Relaxed structures: Mo2S2SeTe

In Mo2S2SeTe, every Mo atom was replaced by V or Hf. Each began in the structure of Mo2S2SeTe, and the atoms and the lattice relaxed within its symmetry.

V2S2SeTe (P3m1), spin-polarized, relaxed in rev-vdW-DF2 (VASP):
{"group": "P3m1", "cell": {"a": 3.309, "c": 12.559}, "sites": [["S", "1a", 0, 0, 0.3844], ["S", "1b", "1/3", "2/3", 0.6195], ["Se", "1b", "1/3", "2/3", 0.8608], ["Te", "1a", 0, 0, 0.1262], ["V", "1a", 0, 0, 0.7302], ["V", "1b", "1/3", "2/3", 0.2789]]}

Hf2S2SeTe (P3m1), held on the lattice of Mo2S2SeTe, relaxed in rev-vdW-DF2 (VASP):
{"group": "P3m1", "cell": {"a": 3.291, "c": 12.968}, "sites": [["Hf", "1a", 0, 0, 0.731], ["Hf", "1b", "1/3", "2/3", 0.2807], ["S", "1a", 0, 0, 0.4007], ["S", "1b", "1/3", "2/3", 0.6093], ["Se", "1b", "1/3", "2/3", 0.8719], ["Te", "1a", 0, 0, 0.1063]]}
